Relaxed structures: MgAc2NiO6

In MgAc2NiO6, one O atom in 24 was replaced by N or S. All runs used one cell of 40 atoms, in which the atoms and the lattice relaxed.

MgAc2NiO6 (Fm-3m), relaxed in r2SCAN:
{"group": "Fm-3m", "cell": {"a": 7.814}, "sites": [["Ac", "8c", 0.25, 0.25, 0.25], ["Mg", "4a", 0, 0, 0], ["Ni", "4b", 0, 0, 0.5], ["O", "24e", 0, 0, 0.26]]}

MgAc2NiO6 (Fm-3m), relaxed in PBEsol:
{"group": "Fm-3m", "cell": {"a": 7.769}, "sites": [["Ac", "8c", 0.25, 0.25, 0.25], ["Mg", "4a", 0, 0, 0], ["Ni", "4b", 0, 0, 0.5], ["O", "24e", 0, 0, 0.2597]]}

N substituting for O in MgAc2NiO6 (Fm-3m), 1 in 24, spin-polarized, relaxed in r2SCAN:
{"group": "P4mm", "cell": {"a": 7.823, "c": 7.827}, "sites": [["Ac", "4d", 0.2481, 0.2481, 0.7505], ["Ac", "4d", 0.2509, 0.2509, 0.2503], ["Mg", "1a", 0, 0, 0.0021], ["Mg", "1b", 0.5, 0.5, 0.0041], ["Mg", "2c", 0, 0.5, 0.5006], ["N", "1b", 0.5, 0.5, 0.7346], ["Ni", "1a", 0, 0, 0.4996], ["Ni", "1b", 0.5, 0.5, 0.5028], ["Ni", "2c", 0, 0.5, 0.9996], ["O", "1a", 0, 0, 0.2607], ["O", "1a", 0, 0, 0.7403], ["O", "1b", 0.5, 0.5, 0.256], ["O", "2c", 0, 0.5, 0.24], ["O", "2c", 0, 0.5, 0.7601], ["O", "4e", 0, 0.2398, 0.5], ["O", "4e", 0, 0.2599, 0], ["O", "4f", 0.2397, 0.5, 0.9987], ["O", "4f", 0.2594, 0.5, 0.5003]]}

N substituting for O in MgAc2NiO6 (Fm-3m), 1 in 24, spin-polarized, relaxed in PBEsol:
{"group": "P4mm", "cell": {"a": 7.777, "c": 7.781}, "sites": [["Ac", "4d", 0.2486, 0.2486, 0.7504], ["Ac", "4d", 0.2508, 0.2508, 0.2502], ["Mg", "1a", 0, 0, 0.0017], ["Mg", "1b", 0.5, 0.5, 0.0035], ["Mg", "2c", 0, 0.5, 0.5006], ["N", "1b", 0.5, 0.5, 0.7351], ["Ni", "1a", 0, 0, 0.4997], ["Ni", "1b", 0.5, 0.5, 0.5039], ["Ni", "2c", 0, 0.5, 0.9995], ["O", "1a", 0, 0, 0.2604], ["O", "1a", 0, 0, 0.7404], ["O", "1b", 0.5, 0.5, 0.2564], ["O", "2c", 0, 0.5, 0.2404], ["O", "2c", 0, 0.5, 0.7598], ["O", "4e", 0, 0.2402, 0.4999], ["O", "4e", 0, 0.2596, 0], ["O", "4f", 0.24, 0.5, 0.999], ["O", "4f", 0.259, 0.5, 0.5001]]}

S substituting for O in MgAc2NiO6 (Fm-3m), 1 in 24, relaxed in r2SCAN:
40
Lattice="-0.0096 7.8744 0.0114 7.974 -0.0098 -0.0088 0.0086 -0.0114 -7.8784" pbc="T T T"
Ni 3.98 -0.008 -7.872
Mg 7.903 0.003 -7.862
O 4.019 1.871 -7.876
O 7.925 2.032 -7.88
Ni 7.954 3.92 -7.88
O 0.043 5.836 -7.862
O 3.892 5.981 -7.864
O 2.056 0.055 -7.816
O 6.074 3.973 -7.754
O 4.012 -0.013 -5.992
O 0.101 3.933 -6.002
Ac 1.953 5.976 -5.968
Ac 1.971 1.942 -5.922
Ac 5.953 1.941 -5.922
Ac 5.964 5.878 -5.902
O 7.933 -0.016 -5.831
O 3.981 3.917 -5.844
O 5.959 3.745 -4.095
O 1.894 7.736 -3.963
O 6.076 0.123 -3.894
O 0.119 1.86 -3.928
O 3.963 2.016 -3.942
Ni 4.144 3.91 -3.949
Mg 7.8 3.913 -3.947
O 4.265 5.812 -3.946
O 7.774 5.977 -3.931
Mg 3.977 7.847 -3.925
Ni 7.946 7.857 -3.929
S 2.094 4.062 -3.813
O 0.039 0.001 -2.026
Ac 5.963 1.961 -1.98
O 4.25 3.913 -2.046
Ac 5.967 5.899 -1.959
O 3.9 -0.001 -1.88
Ac 1.956 1.901 -1.892
O 7.789 3.931 -1.881
Ac 1.924 6.042 -1.818
O 1.894 3.893 -0.11
Mg 3.977 3.936 -0.01
O 5.843 7.818 -0.035

S substituting for O in MgAc2NiO6 (Fm-3m), 1 in 24, relaxed in PBEsol:
40
Lattice="-0.0158 7.8364 0.0226 7.9212 -0.0161 -0.014 0.0138 -0.0226 -7.8431" pbc="T T T"
Ni 3.957 -0.021 -7.838
Mg 7.861 -0.009 -7.826
O 2.045 0.064 -7.76
O 4.022 1.85 -7.84
O 7.855 2.008 -7.849
O 0.055 5.802 -7.813
O 3.847 5.936 -7.821
O 6.033 3.955 -7.674
O 0.166 3.906 -5.97
Ac 1.965 1.938 -5.879
Ac 5.913 1.9 -5.916
Ac 5.924 5.836 -5.874
Ac 1.945 5.935 -5.932
O 3.999 7.807 -5.942
O 7.864 -0.027 -5.807
O 3.893 3.893 -5.82
O 5.917 3.656 -4.131
O 6.035 0.156 -3.865
O 0.185 1.845 -3.902
O 3.874 1.993 -3.924
Ni 4.11 3.875 -3.935
Mg 7.746 3.876 -3.935
O 4.274 5.77 -3.926
O 7.676 5.93 -3.908
O 1.879 7.646 -3.949
Mg 3.945 7.793 -3.898
Ni 7.892 7.805 -3.903
S 2.08 4.075 -3.752
O 0.051 -0.001 -2.012
Ac 5.926 1.941 -1.974
O 4.258 3.879 -2.039
O 3.856 0 -1.875
Ac 1.95 1.891 -1.883
O 7.692 3.912 -1.879
Ac 5.928 5.87 -1.939
Ac 1.901 6.03 -1.782
O 1.88 3.86 -0.151
Mg 3.945 3.915 -0.014
Ni 7.892 3.909 -0.003
O 5.802 7.755 -0.046
